Relaxed structures: In5AlN6

In In5AlN6, every N atom was replaced by P or As. Each began in the structure of In5AlN6, and the atoms and the lattice relaxed within its symmetry.

In5AlN6 (P3m1), relaxed in PBEsol+D3(BJ) (SIESTA):
{"group": "P3m1", "cell": {"a": 3.461, "c": 16.927}, "sites": [["Al", "1b", "1/3", "2/3", 0.669], ["In", "1b", "1/3", "2/3", 0.3392], ["In", "1b", "1/3", "2/3", 0.9951], ["In", "1c", "2/3", "1/3", 0.1672], ["In", "1c", "2/3", "1/3", 0.5116], ["In", "1c", "2/3", "1/3", 0.8232], ["N", "1b", "1/3", "2/3", 0.1226], ["N", "1b", "1/3", "2/3", 0.4667], ["N", "1b", "1/3", "2/3", 0.7796], ["N", "1c", "2/3", "1/3", 0.2947], ["N", "1c", "2/3", "1/3", 0.6406], ["N", "1c", "2/3", "1/3", 0.9506]]}

In5AlP6 (P3m1), relaxed in PBEsol+D3(BJ) (SIESTA):
{"group": "P3m1", "cell": {"a": 4.084, "c": 20.171}, "sites": [["Al", "1b", "1/3", "2/3", 0.6669], ["In", "1b", "1/3", "2/3", 0.3375], ["In", "1b", "1/3", "2/3", 0.9982], ["In", "1c", "2/3", "1/3", 0.1679], ["In", "1c", "2/3", "1/3", 0.5075], ["In", "1c", "2/3", "1/3", 0.8285], ["P", "1b", "1/3", "2/3", 0.124], ["P", "1b", "1/3", "2/3", 0.4633], ["P", "1b", "1/3", "2/3", 0.7843], ["P", "1c", "2/3", "1/3", 0.2936], ["P", "1c", "2/3", "1/3", 0.634], ["P", "1c", "2/3", "1/3", 0.9543]]}

In5AlAs6 (P3m1), relaxed in PBEsol+D3(BJ) (SIESTA):
{"group": "P3m1", "cell": {"a": 4.229, "c": 20.875}, "sites": [["Al", "1b", "1/3", "2/3", 0.6668], ["As", "1b", "1/3", "2/3", 0.1241], ["As", "1b", "1/3", "2/3", 0.4631], ["As", "1b", "1/3", "2/3", 0.7846], ["As", "1c", "2/3", "1/3", 0.2936], ["As", "1c", "2/3", "1/3", 0.6336], ["As", "1c", "2/3", "1/3", 0.9546], ["In", "1b", "1/3", "2/3", 0.3374], ["In", "1b", "1/3", "2/3", 0.9983], ["In", "1c", "2/3", "1/3", 0.1678], ["In", "1c", "2/3", "1/3", 0.5072], ["In", "1c", "2/3", "1/3", 0.8288]]}
